Relaxed structures: ZrBi

Films of ZrBi were cut with (001), (100), (110) or (101) faces. Each has the bulk's composition, and bare surfaces. Indices refer to the conventional cell of the ordered crystal (P4/nmm). On the tetragonal axes of the simpler crystal in which Zr and Bi aren't told apart, (001) is of the type {001}, (100) is of the type {100}, (110) is of the type {110} and (101) is of the type {201}. The in-plane lattice was held at the bulk's, and all atoms relaxed.

ZrBi (P4/nmm), relaxed in PBEsol (VASP):
{"group": "P4/nmm", "origin": 2, "cell": {"a": 3.962, "c": 6.275}, "sites": [["Bi", "2c", 0.25, 0.25, 0.3276], ["Zr", "2c", 0.25, 0.25, 0.8483]]}

The (001) surface of ZrBi (P4/nmm), 12.5 Å film, relaxed in r2SCAN (VASP):
8
Lattice="4.002 0 0 0 4.002 0 0 0 23.3587" pbc="T T F"
Bi 2.001 0 6.399
Zr 0 2.001 7.506
Zr 2.001 0 9.467
Bi 0 2.001 10.528
Bi 2.001 0 12.83
Zr 0 2.001 13.891
Zr 2.001 0 15.852
Bi 0 2.001 16.96

The (001) surface of ZrBi (P4/nmm), 12.5 Å film, relaxed in PBEsol (VASP):
8
Lattice="3.9629 0 0 0 3.9629 0 0 0 23.3587" pbc="T T F"
Bi 1.981 0 6.461
Zr 0 1.981 7.623
Zr 1.981 0 9.501
Bi 0 1.981 10.614
Bi 1.981 0 12.744
Zr 0 1.981 13.858
Zr 1.981 0 15.735
Bi 0 1.981 16.898

The (100) surface of ZrBi (P4/nmm), 11.9 Å film, relaxed in r2SCAN (VASP):
12
Lattice="4.002 0 0 0 6.4598 0 0 0 22.8992" pbc="T T F"
Bi 2.001 4.488 6.122
Zr 2.001 0.805 6.779
Bi 0 2.124 8.44
Zr 0 5.439 8.475
Zr 2.001 0.991 10.388
Bi 2.001 4.41 10.485
Bi 0 2.05 12.415
Zr 0 5.469 12.512
Zr 2.001 1.02 14.425
Bi 2.001 4.336 14.459
Zr 0 5.655 16.121
Bi 0 1.972 16.777

The (100) surface of ZrBi (P4/nmm), 11.9 Å film, relaxed in PBEsol (VASP):
12
Lattice="3.9629 0 0 0 6.2731 0 0 0 22.8992" pbc="T T F"
Bi 1.981 4.196 6.218
Zr 1.981 0.735 6.792
Bi 0 2.083 8.468
Zr 0 5.263 8.491
Zr 1.981 0.944 10.401
Bi 1.981 4.211 10.494
Bi 0 2.063 12.406
Zr 0 5.329 12.498
Zr 1.981 1.01 14.409
Bi 1.981 4.19 14.431
Zr 0 5.538 16.107
Bi 0 2.077 16.682

The (110) surface of ZrBi (P4/nmm), 11.2 Å film, relaxed in r2SCAN (VASP):
16
Lattice="6.4598 0 0 0 5.6597 0 0 0 21.3998" pbc="T T F"
Bi 4.634 1.415 6.106
Bi 1.826 4.245 6.106
Zr 1.089 1.415 6.692
Zr 5.371 4.245 6.692
Zr 5.456 1.415 9.18
Zr 1.004 4.245 9.18
Bi 2.053 1.415 9.394
Bi 4.407 4.245 9.394
Bi 4.407 1.415 12.005
Bi 2.053 4.245 12.005
Zr 1.004 1.415 12.22
Zr 5.456 4.245 12.22
Zr 5.371 1.415 14.707
Zr 1.089 4.245 14.707
Bi 1.826 1.415 15.294
Bi 4.634 4.245 15.294

The (110) surface of ZrBi (P4/nmm), 11.2 Å film, relaxed in PBEsol (VASP):
16
Lattice="6.2731 0 0 0 5.6044 0 0 0 21.3998" pbc="T T F"
Bi 4.405 1.401 6.176
Bi 1.868 4.203 6.176
Zr 1.033 1.401 6.709
Zr 5.24 4.203 6.709
Zr 5.3 1.401 9.207
Zr 0.973 4.203 9.207
Bi 2.052 1.401 9.386
Bi 4.221 4.203 9.386
Bi 4.221 1.401 12.013
Bi 2.052 4.203 12.013
Zr 0.973 1.401 12.193
Zr 5.3 4.203 12.193
Zr 5.24 1.401 14.691
Zr 1.033 4.203 14.691
Bi 1.868 1.401 15.224
Bi 4.405 4.203 15.224

The (101) surface of ZrBi (P4/nmm), 13.4 Å film, relaxed in r2SCAN (VASP):
16
Lattice="7.5986 0 0 0 4.002 0 0 0 25.7264" pbc="T T F"
Zr 4.769 2.001 7.008
Bi 2.686 0 7.332
Bi 7.377 2.001 7.902
Zr 5.155 0 9.327
Zr 2.358 2.001 9.663
Bi 0.398 0 10.851
Bi 4.851 2.001 11.493
Zr 2.905 0 12.575
Zr 0.33 2.001 13.151
Bi 5.982 0 14.234
Bi 2.837 2.001 14.875
Zr 0.877 0 16.064
Zr 5.679 2.001 16.4
Bi 3.457 0 17.825
Bi 0.548 2.001 18.394
Zr 6.064 0 18.718

The (101) surface of ZrBi (P4/nmm), 13.4 Å film, relaxed in PBEsol (VASP):
16
Lattice="7.42 0 0 0 3.9629 0 0 0 25.7264" pbc="T T F"
Zr 4.668 1.981 7.055
Bi 2.58 0 7.397
Bi 7.252 1.981 7.986
Zr 5.043 0 9.335
Zr 2.368 1.981 9.74
Bi 0.378 0 10.865
Bi 4.846 1.981 11.525
Zr 2.859 0 12.573
Zr 0.299 1.981 13.154
Bi 5.733 0 14.201
Bi 2.781 1.981 14.862
Zr 0.79 0 15.987
Zr 5.536 1.981 16.392
Bi 3.326 0 17.741
Bi 0.578 1.981 18.329
Zr 5.911 0 18.672
